Relaxed structures: Ge7C

In Ge7C, one C atom in 4 was replaced by B, N or Si. All runs used one cell of 32 atoms, in which the atoms and the lattice relaxed.

B substituting for C in Ge7C (P-43m), 1 in 4, relaxed in PBEsol (GPAW):
{"group": "I-43m", "cell": {"a": 10.845}, "sites": [["B", "2a", 0, 0, 0], ["C", "6b", 0, 0, 0.5], ["Ge", "8c", 0.1149, 0.1149, 0.8851], ["Ge", "24g", 0.0019, 0.2514, 0.7486], ["Ge", "24g", 0.1111, 0.1111, 0.3875]]}

N substituting for C in Ge7C (P-43m), 1 in 4, relaxed in PBEsol (GPAW):
{"group": "I-43m", "cell": {"a": 10.844}, "sites": [["C", "6b", 0, 0, 0.5], ["Ge", "8c", 0.1134, 0.1134, 0.8866], ["Ge", "24g", 0.0005, 0.2502, 0.2502], ["Ge", "24g", 0.112, 0.112, 0.388], ["N", "2a", 0, 0, 0]]}

Si substituting for C in Ge7C (P-43m), 1 in 4, relaxed in PBEsol (GPAW):
{"group": "I-43m", "cell": {"a": 10.939}, "sites": [["C", "6b", 0, 0, 0.5], ["Ge", "8c", 0.1299, 0.1299, 0.8701], ["Ge", "24g", 0.0011, 0.2555, 0.2555], ["Ge", "24g", 0.1099, 0.1099, 0.3885], ["Si", "2a", 0, 0, 0]]}
